Relaxed structures: In4SbAs3

In In4SbAs3, every As atom was replaced by N or P. Each began in the structure of In4SbAs3, and the atoms and the lattice relaxed within its symmetry.

In4SbAs3 (Pm-3m), relaxed in r2SCAN (our DFT code):
{"group": "Pm-3m", "cell": {"a": 5.799}, "sites": [["As", "3d", 0, 0, 0.5], ["In", "1a", 0, 0, 0], ["In", "3c", 0, 0.5, 0.5], ["Sb", "1b", 0.5, 0.5, 0.5]]}

In4SbAs3 (Pm-3m), relaxed in LAK (VASP):
{"group": "Pm-3m", "cell": {"a": 5.907}, "sites": [["As", "3d", 0, 0, 0.5], ["In", "1a", 0, 0, 0], ["In", "3c", 0, 0.5, 0.5], ["Sb", "1b", 0.5, 0.5, 0.5]]}

In4SbN3 (Pm-3m), unstable to distortion according to a learned potential, relaxed in r2SCAN (our DFT code):
{"group": "Pm-3m", "cell": {"a": 5.169}, "sites": [["In", "1a", 0, 0, 0], ["In", "3c", 0, 0.5, 0.5], ["N", "3d", 0, 0, 0.5], ["Sb", "1b", 0.5, 0.5, 0.5]]}

In4SbN3 (Pm-3m), unstable to distortion according to a learned potential, relaxed in PBEsol (our DFT code):
{"group": "Pm-3m", "cell": {"a": 5.157}, "sites": [["In", "1a", 0, 0, 0], ["In", "3c", 0, 0.5, 0.5], ["N", "3d", 0, 0, 0.5], ["Sb", "1b", 0.5, 0.5, 0.5]]}

In4SbN3 (Pm-3m), unstable to distortion according to a learned potential, relaxed in LAK (VASP):
{"group": "Pm-3m", "cell": {"a": 5.249}, "sites": [["In", "1a", 0, 0, 0], ["In", "3c", 0, 0.5, 0.5], ["N", "3d", 0, 0, 0.5], ["Sb", "1b", 0.5, 0.5, 0.5]]}

In4SbN3 (Pm-3m), unstable to distortion according to a learned potential, relaxed in SCAN+rVV10 (VASP):
{"group": "Pm-3m", "cell": {"a": 5.151}, "sites": [["In", "1a", 0, 0, 0], ["In", "3c", 0, 0.5, 0.5], ["N", "3d", 0, 0, 0.5], ["Sb", "1b", 0.5, 0.5, 0.5]]}

In4SbP3 (Pm-3m), unstable to distortion according to a learned potential, relaxed in PBEsol (our DFT code):
{"group": "Pm-3m", "cell": {"a": 5.629}, "sites": [["In", "1a", 0, 0, 0], ["In", "3c", 0, 0.5, 0.5], ["P", "3d", 0, 0, 0.5], ["Sb", "1b", 0.5, 0.5, 0.5]]}

In4SbP3 (Pm-3m), unstable to distortion according to a learned potential, relaxed in LAK (VASP):
{"group": "Pm-3m", "cell": {"a": 5.753}, "sites": [["In", "1a", 0, 0, 0], ["In", "3c", 0, 0.5, 0.5], ["P", "3d", 0, 0, 0.5], ["Sb", "1b", 0.5, 0.5, 0.5]]}

In4SbP3 (Pm-3m), unstable to distortion according to a learned potential, relaxed in SCAN+rVV10 (VASP):
{"group": "Pm-3m", "cell": {"a": 5.641}, "sites": [["In", "1a", 0, 0, 0], ["In", "3c", 0, 0.5, 0.5], ["P", "3d", 0, 0, 0.5], ["Sb", "1b", 0.5, 0.5, 0.5]]}

In4SbP3 (Pm-3m), held on the lattice of In4SbAs3, relaxed in r2SCAN (our DFT code):
{"group": "Pm-3m", "cell": {"a": 5.799}, "sites": [["In", "1a", 0, 0, 0], ["In", "3c", 0, 0.5, 0.5], ["P", "3d", 0, 0, 0.5], ["Sb", "1b", 0.5, 0.5, 0.5]]}

In4SbP3 (Pm-3m), held on the lattice of In4SbAs3, relaxed in PBEsol (our DFT code):
{"group": "Pm-3m", "cell": {"a": 5.762}, "sites": [["In", "1a", 0, 0, 0], ["In", "3c", 0, 0.5, 0.5], ["P", "3d", 0, 0, 0.5], ["Sb", "1b", 0.5, 0.5, 0.5]]}

In4SbP3 (Pm-3m), held on the lattice of In4SbAs3, relaxed in LAK (VASP):
{"group": "Pm-3m", "cell": {"a": 5.907}, "sites": [["In", "1a", 0, 0, 0], ["In", "3c", 0, 0.5, 0.5], ["P", "3d", 0, 0, 0.5], ["Sb", "1b", 0.5, 0.5, 0.5]]}

In4SbP3 (Pm-3m), held on the lattice of In4SbAs3, relaxed in SCAN+rVV10 (VASP):
{"group": "Pm-3m", "cell": {"a": 5.764}, "sites": [["In", "1a", 0, 0, 0], ["In", "3c", 0, 0.5, 0.5], ["P", "3d", 0, 0, 0.5], ["Sb", "1b", 0.5, 0.5, 0.5]]}
